Relaxed structures: RuO2

Shear strain was applied to RuO2 between [100] and [001]. The strain is the decrease of the right angle between them, in hundredths of a radian. Only the atoms relaxed in the strained cells.

RuO2 (P42/mnm), relaxed in OFR2 (VASP):
{"group": "P4_2/mnm", "cell": {"a": 4.473, "c": 3.106}, "sites": [["O", "4f", 0.1941, 0.8059, 0.5], ["Ru", "2a", 0, 0, 0]]}

RuO2 (P42/mnm), +2.25% shear strain between [100] and [001], relaxed in r2SCAN (VASP):
{"group": "P2_1/c", "cell": {"a": 3.113, "b": 4.483, "c": 5.4, "beta": 123.9}, "sites": [["O", "4e", 0.3089, 0.6946, 0.3052], ["Ru", "2a", 0, 0, 0]]}

RuO2 (P42/mnm), +2.25% shear strain between [100] and [001], relaxed in PBEsol (VASP):
{"group": "P2_1/c", "cell": {"a": 3.094, "b": 4.466, "c": 5.376, "beta": 123.84}, "sites": [["O", "4e", 0.31, 0.6938, 0.306], ["Ru", "2a", 0, 0, 0]]}

RuO2 (P42/mnm), +2.25% shear strain between [100] and [001], relaxed in OFR2 (VASP):
{"group": "P2_1/c", "cell": {"a": 3.106, "b": 4.473, "c": 5.389, "beta": 123.9}, "sites": [["O", "4e", 0.3098, 0.6941, 0.3058], ["Ru", "2a", 0, 0, 0]]}

RuO2 (P42/mnm), +4.5% shear strain between [100] and [001], relaxed in r2SCAN (VASP):
{"group": "P2_1/c", "cell": {"a": 3.113, "b": 4.483, "c": 5.343, "beta": 123.02}, "sites": [["O", "4e", 0.3122, 0.6942, 0.3048], ["Ru", "2a", 0, 0, 0]]}

RuO2 (P42/mnm), +4.5% shear strain between [100] and [001], relaxed in PBEsol (VASP):
{"group": "P2_1/c", "cell": {"a": 3.095, "b": 4.466, "c": 5.319, "beta": 122.96}, "sites": [["O", "4e", 0.3138, 0.6936, 0.3057], ["Ru", "2a", 0, 0, 0]]}

RuO2 (P42/mnm), +4.5% shear strain between [100] and [001], relaxed in OFR2 (VASP):
{"group": "P2_1/c", "cell": {"a": 3.107, "b": 4.473, "c": 5.331, "beta": 123.03}, "sites": [["O", "4e", 0.3134, 0.6938, 0.3054], ["Ru", "2a", 0, 0, 0]]}

RuO2 (P42/mnm), +4.5% shear strain between [100] and [001], relaxed in LDA (SIESTA):
{"group": "P2_1/c", "cell": {"a": 3.083, "b": 4.44, "c": 5.291, "beta": 123.02}, "sites": [["O", "4e", 0.3146, 0.6931, 0.3061], ["Ru", "2a", 0, 0, 0]]}

RuO2 (P42/mnm), +6.75% shear strain between [100] and [001], relaxed in r2SCAN (VASP):
{"group": "P2_1/c", "cell": {"a": 3.114, "b": 4.483, "c": 5.286, "beta": 122.14}, "sites": [["O", "4e", 0.3153, 0.6937, 0.3042], ["Ru", "2a", 0, 0, 0]]}

RuO2 (P42/mnm), +6.75% shear strain between [100] and [001], relaxed in PBEsol (VASP):
{"group": "P2_1/c", "cell": {"a": 3.096, "b": 4.466, "c": 5.262, "beta": 122.08}, "sites": [["O", "4e", 0.3174, 0.6931, 0.3052], ["Ru", "2a", 0, 0, 0]]}

RuO2 (P42/mnm), +6.75% shear strain between [100] and [001], relaxed in OFR2 (VASP):
{"group": "P2_1/c", "cell": {"a": 3.108, "b": 4.473, "c": 5.274, "beta": 122.14}, "sites": [["O", "4e", 0.3168, 0.6933, 0.3049], ["Ru", "2a", 0, 0, 0]]}

RuO2 (P42/mnm), +6.75% shear strain between [100] and [001], relaxed in LDA (SIESTA):
{"group": "P2_1/c", "cell": {"a": 3.084, "b": 4.44, "c": 5.234, "beta": 122.13}, "sites": [["O", "4e", 0.3184, 0.6926, 0.3056], ["Ru", "2a", 0, 0, 0]]}
